Relaxed structures: InAl2PAs2

Biaxial strain was applied to InAl2PAs2 in the (001) plane. Positive strain is tensile. Indices refer to the conventional cell of the ordered crystal (I-4m2). The atoms and the rest of the lattice relaxed, so that the only stress is the imposed one.

InAl2PAs2 (I-4m2), relaxed in PBEsol+D3(BJ) (GPAW):
{"group": "I-4m2", "cell": {"a": 4.028, "c": 17.024}, "sites": [["Al", "4e", 0, 0, 0.1744], ["As", "4f", 0, 0.5, 0.5942], ["In", "2b", 0, 0, 0.5], ["P", "2c", 0, 0.5, 0.25]]}

InAl2PAs2 (I-4m2), -0.75% biaxial strain in the (001) plane, relaxed in PBEsol (VASP):
{"group": "I-4m2", "cell": {"a": 4.031, "c": 17.338}, "sites": [["Al", "4e", 0, 0, 0.1743], ["As", "4f", 0, 0.5, 0.5941], ["In", "2b", 0, 0, 0.5], ["P", "2c", 0, 0.5, 0.25]]}

InAl2PAs2 (I-4m2), -0.75% biaxial strain in the (001) plane, relaxed in LDA (CP2K):
{"group": "I-4m2", "cell": {"a": 3.999, "c": 17.21}, "sites": [["Al", "4e", 0, 0, 0.1741], ["As", "4f", 0, 0.5, 0.5943], ["In", "2b", 0, 0, 0.5], ["P", "2c", 0, 0.5, 0.25]]}

InAl2PAs2 (I-4m2), +0.75% biaxial strain in the (001) plane, relaxed in PBEsol (VASP):
{"group": "I-4m2", "cell": {"a": 4.092, "c": 17.054}, "sites": [["Al", "4e", 0, 0, 0.1745], ["As", "4f", 0, 0.5, 0.5944], ["In", "2b", 0, 0, 0.5], ["P", "2c", 0, 0.5, 0.25]]}

InAl2PAs2 (I-4m2), +0.75% biaxial strain in the (001) plane, relaxed in LDA (CP2K):
{"group": "I-4m2", "cell": {"a": 4.059, "c": 16.937}, "sites": [["Al", "4e", 0, 0, 0.1743], ["As", "4f", 0, 0.5, 0.5945], ["In", "2b", 0, 0, 0.5], ["P", "2c", 0, 0.5, 0.25]]}

InAl2PAs2 (I-4m2), +1.5% biaxial strain in the (001) plane, relaxed in PBEsol (VASP):
{"group": "I-4m2", "cell": {"a": 4.122, "c": 16.908}, "sites": [["Al", "4e", 0, 0, 0.1746], ["As", "4f", 0, 0.5, 0.5945], ["In", "2b", 0, 0, 0.5], ["P", "2c", 0, 0.5, 0.25]]}

InAl2PAs2 (I-4m2), +1.5% biaxial strain in the (001) plane, relaxed in PBEsol+D3(BJ) (GPAW):
{"group": "I-4m2", "cell": {"a": 4.088, "c": 16.72}, "sites": [["Al", "4e", 0, 0, 0.1746], ["As", "4f", 0, 0.5, 0.5945], ["In", "2b", 0, 0, 0.5], ["P", "2c", 0, 0.5, 0.25]]}

InAl2PAs2 (I-4m2), +1.5% biaxial strain in the (001) plane, relaxed in LDA (CP2K):
{"group": "I-4m2", "cell": {"a": 4.09, "c": 16.797}, "sites": [["Al", "4e", 0, 0, 0.1744], ["As", "4f", 0, 0.5, 0.5946], ["In", "2b", 0, 0, 0.5], ["P", "2c", 0, 0.5, 0.25]]}

InAl2PAs2 (I-4m2), +1.5% biaxial strain in the (001) plane, other dimensions held, relaxed in PBEsol (VASP):
{"group": "I-4m2", "cell": {"a": 4.122, "c": 17.197}, "sites": [["Al", "4e", 0, 0, 0.1744], ["As", "4f", 0, 0.5, 0.5943], ["In", "2b", 0, 0, 0.5], ["P", "2c", 0, 0.5, 0.25]]}

InAl2PAs2 (I-4m2), +1.5% biaxial strain in the (001) plane, other dimensions held, relaxed in LDA (CP2K):
{"group": "I-4m2", "cell": {"a": 4.09, "c": 17.075}, "sites": [["Al", "4e", 0, 0, 0.1742], ["As", "4f", 0, 0.5, 0.5944], ["In", "2b", 0, 0, 0.5], ["P", "2c", 0, 0.5, 0.25]]}
